Relaxed structures: Nb3Ir

In Nb3Ir, one Ir atom in 8 was replaced by V or W. All runs used one cell of 32 atoms, in which the atoms and the lattice relaxed.

V substituting for Ir in Nb3Ir (Pm-3n), 1 in 8, relaxed in r2SCAN:
{"group": "Im-3", "cell": {"a": 10.298}, "sites": [["Ir", "6b", 0, 0, 0.5], ["Ir", "8c", 0.25, 0.25, 0.25], ["Nb", "24g", 0, 0.1258, 0.2478], ["Nb", "24g", 0, 0.376, 0.2508], ["V", "2a", 0, 0, 0]]}

V substituting for Ir in Nb3Ir (Pm-3n), 1 in 8, relaxed in PBEsol:
{"group": "Im-3", "cell": {"a": 10.223}, "sites": [["Ir", "6b", 0, 0, 0.5], ["Ir", "8c", 0.25, 0.25, 0.25], ["Nb", "24g", 0, 0.1255, 0.2482], ["Nb", "24g", 0, 0.3757, 0.2509], ["V", "2a", 0, 0, 0]]}

V substituting for Ir in Nb3Ir (Pm-3n), 1 in 8, relaxed in r2SCAN+SOC:
{"group": "Im-3", "cell": {"a": 10.299}, "sites": [["Ir", "6b", 0, 0, 0.5], ["Ir", "8c", 0.25, 0.25, 0.25], ["Nb", "24g", 0, 0.1258, 0.2479], ["Nb", "24g", 0, 0.3759, 0.2508], ["V", "2a", 0, 0, 0]]}

V substituting for Ir in Nb3Ir (Pm-3n), 1 in 8, relaxed in HSE06:
{"group": "Im-3", "cell": {"a": 10.254}, "sites": [["Ir", "6b", 0, 0, 0.5], ["Ir", "8c", 0.25, 0.25, 0.25], ["Nb", "24g", 0, 0.1263, 0.2469], ["Nb", "24g", 0, 0.3764, 0.2507], ["V", "2a", 0, 0, 0]]}

W substituting for Ir in Nb3Ir (Pm-3n), 1 in 8, relaxed in r2SCAN:
{"group": "Im-3", "cell": {"a": 10.314}, "sites": [["Ir", "6b", 0, 0, 0.5], ["Ir", "8c", 0.25, 0.25, 0.25], ["Nb", "24g", 0, 0.1256, 0.2497], ["Nb", "24g", 0, 0.3757, 0.2508], ["W", "2a", 0, 0, 0]]}

W substituting for Ir in Nb3Ir (Pm-3n), 1 in 8, relaxed in PBEsol:
{"group": "Im-3", "cell": {"a": 10.239}, "sites": [["Ir", "6b", 0, 0, 0.5], ["Ir", "8c", 0.25, 0.25, 0.25], ["Nb", "24g", 0, 0.1254, 0.2501], ["Nb", "24g", 0, 0.3756, 0.2508], ["W", "2a", 0, 0, 0]]}

W substituting for Ir in Nb3Ir (Pm-3n), 1 in 8, relaxed in r2SCAN+SOC:
{"group": "Im-3", "cell": {"a": 10.314}, "sites": [["Ir", "6b", 0, 0, 0.5], ["Ir", "8c", 0.25, 0.25, 0.25], ["Nb", "24g", 0, 0.1255, 0.2498], ["Nb", "24g", 0, 0.3757, 0.2507], ["W", "2a", 0, 0, 0]]}

W substituting for Ir in Nb3Ir (Pm-3n), 1 in 8, relaxed in HSE06:
{"group": "Im-3", "cell": {"a": 10.271}, "sites": [["Ir", "6b", 0, 0, 0.5], ["Ir", "8c", 0.25, 0.25, 0.25], ["Nb", "24g", 0, 0.1257, 0.2495], ["Nb", "24g", 0, 0.3759, 0.2508], ["W", "2a", 0, 0, 0]]}
